Relaxed structures from a DFT study of Ge (Fd-3m) with In on 1.56% of the Ge sites (6.8×10²⁰ cm⁻³); periodic array of neutral dopants, at the undoped r2SCAN lattice

They can include metastable forms, forms that only their symmetry keeps from distorting, and reference structures, such as a clean host or a free molecule. Many lattices were held, and may come from another functional.

A doped cell (63 Ge and 1 In atoms), relaxed in r2SCAN on the undoped crystal's lattice:
64
Lattice="11.353 0 0 0 11.353 0 0 0 11.353" pbc="T T T"
Ge 0.729 0.693 0.725
Ge 6.37 0.731 0.726
Ge 3.546 3.547 0.706
Ge 9.21 3.566 0.724
Ge 0.707 6.388 0.704
Ge 6.39 6.39 0.705
Ge 3.552 9.229 0.706
Ge 9.243 9.211 0.724
Ge 4.955 2.132 2.141
Ge 10.642 2.126 2.119
Ge 2.126 4.967 2.124
Ge 7.81 4.982 2.139
Ge 4.97 7.809 2.126
Ge 10.642 7.796 2.14
Ge 2.143 10.645 2.141
Ge 7.808 10.648 2.12
Ge 3.548 0.713 3.544
Ge 9.224 0.711 3.547
Ge 0.709 3.546 3.543
Ge 6.391 3.548 3.548
Ge 3.547 6.387 3.545
Ge 9.225 6.389 3.544
Ge 0.708 9.229 3.549
Ge 6.39 9.227 3.545
Ge 4.953 10.647 4.95
Ge 2.145 2.132 4.951
Ge 7.81 2.129 4.974
Ge 4.971 4.968 4.967
Ge 10.645 4.984 4.95
Ge 2.128 7.81 4.968
Ge 7.809 7.793 4.953
Ge 10.642 10.65 4.976
Ge 0.731 0.731 6.367
Ge 6.367 0.694 6.365
Ge 3.552 3.549 6.387
Ge 9.244 3.568 6.367
Ge 0.708 6.39 6.387
Ge 6.39 6.385 6.387
Ge 3.549 9.228 6.386
Ge 9.208 9.209 6.369
Ge 10.704 2.19 7.746
Ge 7.747 10.59 7.744
Ge 4.976 2.129 7.807
Ge 2.144 4.983 7.806
Ge 7.811 4.961 7.808
Ge 4.956 7.794 7.805
Ge 10.642 7.816 7.807
Ge 2.125 10.648 7.805
Ge 3.55 0.711 9.223
In 9.225 0.714 9.221
Ge 0.731 3.566 9.206
Ge 6.37 3.568 9.241
Ge 3.549 6.39 9.223
Ge 9.226 6.388 9.223
Ge 0.729 9.21 9.239
Ge 6.372 9.209 9.205
Ge 2.123 2.127 10.64
Ge 4.954 4.983 10.641
Ge 10.644 4.961 10.639
Ge 2.144 7.795 10.64
Ge 7.811 7.816 10.639
Ge 4.979 10.649 10.64
Ge 7.749 2.189 10.699
Ge 10.703 10.589 10.698
